Relaxed structures: Zr6AlAs2

In Zr6AlAs2, a fraction x of the Zr atoms was replaced by Hf. Every composition used one cell of 9 atoms with 6 of these sites, and the atoms and the lattice relaxed.

Zr6AlAs2 (P-62m), relaxed in PBEsol (our DFT code):
{"group": "P-62m", "cell": {"a": 7.321, "c": 3.832}, "sites": [["Al", "1a", 0, 0, 0], ["As", "2d", "1/3", "2/3", 0.5], ["Zr", "3f", 0, 0.5883, 0], ["Zr", "3g", 0, 0.2559, 0.5]]}

Zr6AlAs2 (P-62m), relaxed in MS-B86bl (VASP):
{"group": "P-62m", "cell": {"a": 7.379, "c": 3.884}, "sites": [["Al", "1a", 0, 0, 0], ["As", "2d", "1/3", "2/3", 0.5], ["Zr", "3f", 0, 0.5884, 0], ["Zr", "3g", 0, 0.2551, 0.5]]}

Zr6AlAs2 (P-62m), relaxed in HSE06 (our DFT code):
{"group": "P-62m", "cell": {"a": 7.338, "c": 3.893}, "sites": [["Al", "1a", 0, 0, 0], ["As", "2d", "1/3", "2/3", 0.5], ["Zr", "3f", 0, 0.5894, 0], ["Zr", "3g", 0, 0.2527, 0.5]]}

Zr6AlAs2 (P-62m), relaxed in HISS (our DFT code):
{"group": "P-62m", "cell": {"a": 7.319, "c": 3.904}, "sites": [["Al", "1a", 0, 0, 0], ["As", "2d", "1/3", "2/3", 0.5], ["Zr", "3f", 0, 0.5898, 0], ["Zr", "3g", 0, 0.2515, 0.5]]}

HfZr5AlAs2 (Amm2), relaxed in PBEsol (our DFT code):
{"group": "Amm2", "cell": {"a": 3.82, "b": 12.652, "c": 7.321}, "sites": [["Al", "2a", 0, 0, 0.0011], ["As", "4e", 0.5, 0.1659, 0.4999], ["Hf", "2a", 0, 0, 0.4094], ["Zr", "2b", 0.5, 0, 0.7446], ["Zr", "4d", 0, 0.2056, 0.7937], ["Zr", "4e", 0.5, 0.1281, 0.1288]]}

HfZr5AlAs2 (Amm2), relaxed in HSE06 (our DFT code):
{"group": "Amm2", "cell": {"a": 3.881, "b": 12.686, "c": 7.338}, "sites": [["Al", "2a", 0, 0, 0.0015], ["As", "4e", 0.5, 0.1658, 0.4999], ["Hf", "2a", 0, 0, 0.4085], ["Zr", "2b", 0.5, 0, 0.7484], ["Zr", "4d", 0, 0.2049, 0.7942], ["Zr", "4e", 0.5, 0.1268, 0.1267]]}

HfZr5AlAs2 (Amm2), relaxed in HISS (our DFT code):
{"group": "Amm2", "cell": {"a": 3.891, "b": 12.652, "c": 7.321}, "sites": [["Al", "2a", 0, 0, 0.001], ["As", "4e", 0.5, 0.166, 0.5], ["Hf", "2a", 0, 0, 0.4082], ["Zr", "2b", 0.5, 0, 0.7489], ["Zr", "4d", 0, 0.2049, 0.7943], ["Zr", "4e", 0.5, 0.1261, 0.1266]]}

Hf4Zr2AlAs2 (Amm2), relaxed in PBEsol (our DFT code):
{"group": "Amm2", "cell": {"a": 3.797, "b": 12.577, "c": 7.276}, "sites": [["Al", "2a", 0, 0, 0.999], ["As", "4e", 0.5, 0.165, 0.5001], ["Hf", "2a", 0, 0, 0.5903], ["Hf", "2b", 0.5, 0, 0.2545], ["Hf", "4d", 0, 0.2045, 0.2045], ["Zr", "4e", 0.5, 0.1289, 0.8735]]}

Hf4Zr2AlAs2 (Amm2), relaxed in MS-B86bl (VASP):
{"group": "Amm2", "cell": {"a": 3.826, "b": 12.655, "c": 7.317}, "sites": [["Al", "2a", 0, 0, 0.0003], ["As", "4e", 0.5, 0.1649, 0.5002], ["Hf", "2a", 0, 0, 0.4104], ["Hf", "2b", 0.5, 0, 0.7453], ["Hf", "4d", 0, 0.2043, 0.7954], ["Zr", "4e", 0.5, 0.1288, 0.1265]]}

Hf4Zr2AlAs2 (Amm2), relaxed in HSE06 (our DFT code):
{"group": "Amm2", "cell": {"a": 3.862, "b": 12.623, "c": 7.303}, "sites": [["Al", "2a", 0, 0, 0.0014], ["As", "4e", 0.5, 0.1651, 0.4998], ["Hf", "2a", 0, 0, 0.4084], ["Hf", "2b", 0.5, 0, 0.7486], ["Hf", "4d", 0, 0.2041, 0.796], ["Zr", "4e", 0.5, 0.1271, 0.125]]}

Hf4Zr2AlAs2 (Amm2), relaxed in HISS (our DFT code):
{"group": "Amm2", "cell": {"a": 3.869, "b": 12.58, "c": 7.279}, "sites": [["Al", "2a", 0, 0, 0.001], ["As", "4e", 0.5, 0.165, 0.4999], ["Hf", "2a", 0, 0, 0.4085], ["Hf", "2b", 0.5, 0, 0.7497], ["Hf", "4d", 0, 0.2039, 0.796], ["Zr", "4e", 0.5, 0.1266, 0.1245]]}

Hf5ZrAlAs2 (Amm2), relaxed in PBEsol (our DFT code):
{"group": "Amm2", "cell": {"a": 3.796, "b": 12.557, "c": 7.237}, "sites": [["Al", "2a", 0, 0, 0.9991], ["As", "4e", 0.5, 0.1683, 0.5001], ["Hf", "2a", 0, 0, 0.4087], ["Hf", "4d", 0, 0.2047, 0.7952], ["Hf", "4e", 0.5, 0.1266, 0.1289], ["Zr", "2b", 0.5, 0, 0.7438]]}

Hf5ZrAlAs2 (Amm2), relaxed in HSE06 (our DFT code):
{"group": "Amm2", "cell": {"a": 3.863, "b": 12.611, "c": 7.265}, "sites": [["Al", "2a", 0, 0, 0.9987], ["As", "4e", 0.5, 0.1682, 0.5002], ["Hf", "2a", 0, 0, 0.4081], ["Hf", "4d", 0, 0.2041, 0.7957], ["Hf", "4e", 0.5, 0.125, 0.1272], ["Zr", "2b", 0.5, 0, 0.7471]]}

Hf5ZrAlAs2 (Amm2), relaxed in HISS (our DFT code):
{"group": "Amm2", "cell": {"a": 3.87, "b": 12.567, "c": 7.238}, "sites": [["Al", "2a", 0, 0, 0.9991], ["As", "4e", 0.5, 0.1683, 0.5001], ["Hf", "2a", 0, 0, 0.4078], ["Hf", "4d", 0, 0.2041, 0.7958], ["Hf", "4e", 0.5, 0.1245, 0.1266], ["Zr", "2b", 0.5, 0, 0.7482]]}

Hf6AlAs2 (P-62m), relaxed in PBEsol (our DFT code):
{"group": "P-62m", "cell": {"a": 7.219, "c": 3.795}, "sites": [["Al", "1a", 0, 0, 0], ["As", "2d", "1/3", "2/3", 0.5], ["Hf", "3f", 0, 0.5908, 0], ["Hf", "3g", 0, 0.254, 0.5]]}

Hf6AlAs2 (P-62m), relaxed in MS-B86bl (VASP):
{"group": "P-62m", "cell": {"a": 7.248, "c": 3.823}, "sites": [["Al", "1a", 0, 0, 0], ["As", "2d", "1/3", "2/3", 0.5], ["Hf", "3f", 0, 0.5906, 0], ["Hf", "3g", 0, 0.2537, 0.5]]}

Hf6AlAs2 (P-62m), relaxed in HSE06 (our DFT code):
{"group": "P-62m", "cell": {"a": 7.25, "c": 3.865}, "sites": [["Al", "1a", 0, 0, 0], ["As", "2d", "1/3", "2/3", 0.5], ["Hf", "3f", 0, 0.5916, 0], ["Hf", "3g", 0, 0.2508, 0.5]]}

Hf6AlAs2 (P-62m), relaxed in HISS (our DFT code):
{"group": "P-62m", "cell": {"a": 7.221, "c": 3.872}, "sites": [["Al", "1a", 0, 0, 0], ["As", "2d", "1/3", "2/3", 0.5], ["Hf", "3f", 0, 0.5919, 0], ["Hf", "3g", 0, 0.2496, 0.5]]}
